Trigonal Cs2BaMnBr6 from first principles

This crystal was modelled from Cs2SrMnBr6 (P-3m1) by replacing Sr by Ba.

We optimised the atoms and lattice with plane-wave HSE06 in our DFT code, keeping the symmetry. For comparison we relaxed it with r2SCAN (our DFT code) and the machine-learned potential PET-OMat-S.

Computing times, on virtual CPUs of a shared Intel Xeon server
Method | k-points | One run
HSE06 (our DFT code) | 3×3×3 | 2.5 min on 2 CPUs
r2SCAN (our DFT code) | 4×4×4 | 2.9 min on 1 CPU
MGGAC (VASP) | 4×4×4 | not given
r2SCAN+rVV10 (our DFT code) | 4×4×4 | 47 s on 2 CPUs
r2SCANh (VASP) | 2×2×2 | not given
PET-OMat-S | n/a | under 1 s on 1 CPU
PBEsol+DMFT (w2dynamics) | 4×6×6 | not given
One run is the wall time to compute the 10-atom cell from scratch, at fixed geometry with those k-points, plus any analysis of its bands, orbitals and charges, which differs between methods. Semilocal runs correct the energies, forces and stresses of HSE06 (our DFT code) for a coarse k-mesh, and a single run's time leaves them out. DMFT's k-points and times are for primitive cells, which can have fewer atoms, and one run covers its bands and all the iterations of its loop.

The formation energy's elemental references include the Br2 molecule and antiferromagnetic fcc Mn. The HSE06 k-mesh is coarse, which can put its gap about 0.05 eV off. Bulk Cs2BaMnBr6 was computed with parallel spins. At its relaxed geometry under PBEsol, the lower of two antiparallel starts ends within 15 meV per magnetic atom, so the true order is left open.

Band gap (eV): HSE06 gives 4.32, r2SCAN gives 3.11
Formation energy (eV/atom): HSE06 gives −1.937, r2SCAN gives −2.039, PET-OMat-S gives −1.752
Spin moment per atom (μB): HSE06 gives 0.50, r2SCAN gives 0.50
Volume per atom (Å³): HSE06 gives 43.25, r2SCAN gives 41.80, PET-OMat-S gives 44.28

PBEsol in our DFT code disagrees on the band gap, giving 1.85 eV. Local-orbital LDA in the program SIESTA disagrees on the band gap, giving 1.90 eV. Dynamical mean-field theory (PBEsol+DMFT in w2dynamics; U = 6.8 eV and J = 0.76 eV on Mn d; a static U of 3 eV on Br p) describes the paramagnet at 600 K. Such results depend on U and J, and a gap is typically 0.6 eV off. The paramagnet is an insulator, whose states are 36% Mn d just below the gap and 1% just above. It has a gap of about 4.0 eV and unscreened d moments of up to 4.9 μB.

At 0 K, HSE06 finds a vibration that is very soft or unstable, though PBEsol in our DFT code finds no imaginary vibration at the zone centre.

{"space_group": "P-3m1 (No. 164)", "abc_angstrom": [8.001, 8.001, 7.801], "angles": [90, 90, 120], "sites": [["Mn", "1b", 0, 0, 0.5], ["Br", "6i", 0.3188, 0.1594, 0.2943], ["Ba", "1a", 0, 0, 0], ["Cs", "2d", 0.3333, 0.6667, 0.3512]]}